Crystal record: Hf3TiN4Se2 (Cm)

Hf3TiN4Se2 was modelled from Ti2N2S (P-3m1) by replacing S by Se, then replacing 75% of the Ti by Hf in an ordered pattern.

The geometry is from r2SCAN (our DFT code, 500 eV cutoff) under symmetry constraints. Single-point runs followed with the hybrid HSE06 (our DFT code). Values from PBEsol (our DFT code) follow a separate relaxation.

Computing times, on virtual CPUs of a shared AMD EPYC server
Method | k-points | One run
r2SCAN (our DFT code) | 10×10×10 | 5.4 min on 4 CPUs
r2SCAN (VASP) | 10×10×10 | not given
PBEsol (our DFT code) | 10×10×10 | 3.7 min on 2 CPUs
HSE06 (our DFT code) | 10×10×10 | 9.4 min on 16 CPUs
RPA@r2SCAN (VASP) | n/a | not given
One run is the wall time to compute the 10-atom cell from scratch, at fixed geometry with those k-points, plus any analysis of its bands, orbitals and charges, which differs between methods. The RPA's time for a cell covers about twenty starts of its program, on the primitive cell and several k-meshes, which count as one run.

Monoclinic, Cm (No. 8), with a = 14.530 Å, b = 3.575 Å, c = 6.165 Å, β = 114.8°
N 2a (0.1835, 0, 0.505), 2a (0.6818, 0, 0.029), 2a (0.8147, 0, 0.481), 2a (0.3110, 0, 0.978)
Se 2a (0.9965, 0, 0.997), 2a (0.5012, 0, 0.496)
Hf 2a (0.3497, 0, 0.685), 2a (0.8480, 0, 0.179), 2a (0.1486, 0, 0.818)
Ti 2a (0.6650, 0, 0.332)

Property | Method and value
Band gap (eV) | r2SCAN gives 0.48, HSE06 gives 0.89, PBEsol gives 0.15
Formation energy (eV/atom) | r2SCAN gives −1.773, PBEsol gives −1.631
Volume per atom (Å³) | r2SCAN gives 14.53, PBEsol gives 14.22
Harmonic-mean electron mass (m_e) | r2SCAN gives 0.510, HSE06 gives 0.471
Harmonic-mean hole mass (m_e) | r2SCAN gives 0.50, HSE06 gives 0.47

In r2SCAN the gap is indirect; the valence edge is mainly Se p; the conduction edge is mainly Hf d and Ti d.

At 0 K, the machine-learned potential PET-OMat-S finds no imaginary vibration in a supercell of 40 atoms. Its r2SCAN energy of mixing from Ti2N2Se and Hf2N2Se in the P-3m1 structure is +15 meV/atom. The RPA's numerical error is about 5 meV per atom in a crystal with a clear gap and 15 in one without, or at times three times that, so it doesn't resolve smaller differences. Between two structures, the frozen 4f shell of Hf can add up to 5 meV per atom for each 1% by which their volumes differ. In RPA@r2SCAN (VASP), at the r2SCAN geometry, this crystal's formation energy from the elements is −1.628 eV/atom, and its energy of mixing from Ti2N2Se and Hf2N2Se in the P-3m1 structure is 15.5 meV/atom.